Tetragonal Ag3MnO3 from first principles

The starting structure is that of Li3CuO3 (P42/mnm), with Cu replaced by Mn, and Li replaced by Ag.

VASP relaxed the atoms and the lattice in PBE+U, with PBE PAW potentials (O, Mn_pv, Ag), a 520 eV cutoff, Gaussian smearing of 0.05 eV, U = 3.9 eV on Mn d and 3×3×5 k-points along the computed cell's own vectors. r2SCAN was run once at that geometry, with no U, from the same starting spins. The spins are collinear and spin–orbit coupling is left out, so no moment has an orbital part. An atom's moment is the part within a sphere round it, so the atoms' moments needn't add up to the cell's. In a test, such moments on V to Ni lay typically 0.2 to 0.4 μB from measured ordered moments. In a test, a search of spin orders like the one below ended with antiparallel spins for three in four known antiferromagnets, and with parallel ones for seven in eight ferromagnets.

Computing times, on virtual CPUs of a shared Intel Xeon server
Method | k-points | Work | Runs | Total CPU time
PBE+U (VASP) | 3×3×5 | 1 cell of 28 atoms, relaxed | 5 | 3 h
r2SCAN (VASP) | 3×3×5 | 1 cell of 28 atoms, fixed geometry | 1 | 63 min
A total includes any relaxation, mostly from another method's geometry, and further runs for band edges, spin states, other properties or references, whose cells and meshes can differ.

In a metal, r2SCAN tends to overstate moments. The PBE+U formation energy is against the pure elements, each relaxed by the same method but with no U on Mn. It includes the fitted corrections of Wang et al. (2021) that the Materials Project uses: −0.687 eV for each O and −1.668 eV for each Mn. In a test on known compounds, such values lay typically 0.05 eV per atom from measured enthalpies, and over 0.18 in one case of ten. It doesn't show whether the crystal is stable against other compounds.

The crystal is tetragonal (P42/mnm). Its 28-atom cell in fractional coordinates:
a, b, c = 9.68, 9.68, 4.331 Å; α, β, γ = 90°, 90°, 90°
O 0.5921 0.4079 0
O 0.9079 0.9079 0.5
O 0.4079 0.5921 0
O 0.0921 0.0921 0.5
O 0.4013 0.1939 0
O 0.6939 0.0987 0.5
O 0.3061 0.9013 0.5
O 0.5987 0.8061 0
O 0.0987 0.6939 0.5
O 0.9013 0.3061 0.5
O 0.1939 0.4013 0
O 0.8061 0.5987 0
Mn 0.6083 0.6083 0
Mn 0.1083 0.8917 0.5
Mn 0.8917 0.1083 0.5
Mn 0.3917 0.3917 0
Ag 0.3574 0.6426 0.5
Ag 0.8574 0.8574 0
Ag 0.6426 0.3574 0.5
Ag 0.1426 0.1426 0
Ag 0.1075 0.6588 0
Ag 0.1588 0.3925 0.5
Ag 0.8412 0.6075 0.5
Ag 0.8925 0.3412 0
Ag 0.3925 0.1588 0.5
Ag 0.6075 0.8412 0.5
Ag 0.6588 0.1075 0
Ag 0.3412 0.8925 0

Spin moments in μB, in the same order of atoms:
PBE+U: −0.06 −0.06 −0.06 −0.06 −0.05 −0.05 −0.05 −0.05 −0.05 −0.05 −0.05 −0.05 3.82 3.82 3.82 3.82 0.02 0.02 0.02 0.02 0.00 0.00 0.00 0.00 0.00 0.00 0.00 0.00
r2SCAN: −0.01 −0.01 −0.01 −0.01 0.00 0.00 0.00 0.00 0.00 0.00 0.00 0.00 3.60 3.60 3.60 3.60 0.03 0.03 0.03 0.03 0.02 0.02 0.02 0.02 0.02 0.02 0.02 0.02

Net spin moment of the 28-atom cell: PBE+U gives 15.25 μB, r2SCAN gives 15.21 μB
Formation energy: PBE+U gives −0.794 eV/atom
Volume: PBE+U gives 14.49 Å³ per atom

In PBE+U the state given has parallel spins, and no gap or one of under 0.1 eV. Its spins started with sizes of 5 μB on Mn. The crystal was first relaxed from a start with parallel spins, and two other patterns of signs were then tried at that geometry. The first state is the one given. The nearest other had antiparallel spins that cancel, and lay 6 meV per atom of Mn above it. So small a difference leaves the true order open. The relaxation kept the symmetry of the atoms and their starting spins. Any distortions of under 0.02 Å were then averaged out.